Computed properties of Pb2Zn2S3Se (R-3m)

Pb2Zn2S3Se was modelled from Pb2Cd2S3Se (R-3m; itself made from Pb4S3Se by substitution) by replacing Cd by Zn.

How was it computed?
Our DFT code relaxed the cell in r2SCAN, with our DFT code's soft PAW datasets, plane waves to 500 eV, Gaussian smearing of 0.1 eV. A copy was also relaxed with the hybrid HSE06 (our DFT code) and PBEsol (our DFT code).

Computing times, on virtual CPUs of a shared AMD EPYC server
Method | k-points | One run
r2SCAN (our DFT code) | 11×11×11 | 2 min on 1 CPU
PBEsol (our DFT code) | 11×11×11 | 1.8 min on 1 CPU
mBEEF (VASP) | 11×11×11 | not given
HSE06 (our DFT code) | 10×10×10 | 42 s on 16 CPUs
One run is the wall time to compute the 8-atom cell from scratch, at fixed geometry with those k-points, plus any analysis of its bands, orbitals and charges, which differs between methods.

A machine-learned potential finds that this structure, once disturbed, distorts and gains at least 116 meV per atom. Spin-orbit coupling is left out of the properties listed below, though the crystal holds Pb. The formation energy's elemental references include the S8 molecule. The density of states is a broadened average over interpolated bands, and can be 20% or more from the value at the Fermi level itself.

What does the calculation predict?
Band gap (eV): r2SCAN gives 0.03, HSE06 gives 0.30, PBEsol gives 0.00
Formation energy (eV/atom): r2SCAN gives −0.583, HSE06 gives −0.521, PBEsol gives −0.469
Volume per atom (Å³): r2SCAN gives 21.62, HSE06 gives 21.68, PBEsol gives 20.90
Density of states at E_F (states/eV per atom): PBEsol gives 0.06
Highest phonon at Γ (cm⁻¹): r2SCAN gives 268, PBEsol gives 259

What is known of its stability?
At 0 K, r2SCAN finds it unstable, with imaginary vibration at the zone centre (down to 115i cm⁻¹).

Where are the atoms?
data_Pb2Zn2S3Se
_symmetry_space_group_name_H-M 'R-3m'
_symmetry_Int_Tables_number 166
_cell_length_a 3.889
_cell_length_b 3.889
_cell_length_c 39.609
_cell_angle_alpha 90
_cell_angle_beta 90
_cell_angle_gamma 120
loop_
_atom_site_label
_atom_site_fract_x
_atom_site_fract_y
_atom_site_fract_z
S1 0 0 0.2351
S2 0 0 0.5
Se1 0 0 0
Zn1 0 0 0.1312
Pb1 0 0 0.3836